Crystal record: Ba2SrO3 (C2/m)

This crystal was modelled from Ba2SrO3 (Immm) by rearranging the Sr and Ba atoms into a pattern of space group C2.

Method
Structure relaxed by HSE06 in the program VASP. Relaxed separately: r2SCAN (VASP), the machine-learned potential SevenNet-0 and PBEsol (VASP).

Computing times, on virtual CPUs of a shared AMD EPYC server
Method | k-points | One run
HSE06 (VASP) | 3×3×3 | 19 min on 16 CPUs
PBEsol (VASP) | 5×4×5 | 3.1 min on 4 CPUs
r2SCAN (VASP) | 5×4×5 | 3.8 min on 8 CPUs
r2SCANh (VASP) | 3×3×3 | 9 min on 16 CPUs
SevenNet-0 | n/a | under 1 s on 1 CPU
One run is the wall time to compute the 12-atom cell from scratch, at fixed geometry with those k-points, plus any analysis of its bands, orbitals and charges, which differs between methods. Semilocal runs correct the energies, forces and stresses of HSE06 (VASP) for a coarse k-mesh, and a single run's time leaves them out.

The HSE06 k-mesh is coarse, which can put its gap about 0.05 eV off.

Structure
The crystal is monoclinic, C2/m (No. 12), with a = 6.623 Å, b = 11.471 Å, c = 6.627 Å, β = 109.4°. Its sites are O 8j (0.253, 0.1724, 0.241), 4i (0.735, 0, 0.239); Sr 4g (0, 0.3338, 0); Ba 4h (0, 0.1682, 1/2), 2a (0, 0, 0), 2d (0, 1/2, 1/2). Ba has 6 O at 2.67 to 2.79 Å; Sr has 6 O at 2.63 to 2.64 Å.

Properties
Property | Method and value
Band gap (eV) | HSE06 gives 3.69, r2SCAN gives 2.70, PBEsol gives 2.16
Formation energy (eV/atom) | HSE06 gives −2.655, r2SCAN gives −2.858, SevenNet-0 gives −2.606, PBEsol gives −2.688
Volume per atom (Å³) | HSE06 gives 19.78, r2SCAN gives 19.89, SevenNet-0 gives 20.55, PBEsol gives 19.38
Bulk modulus (GPa) | SevenNet-0 gives 68

In HSE06 the gap is direct in this ordered cell.

Stability
At 0 K, SevenNet-0 finds no imaginary vibration at the zone centre.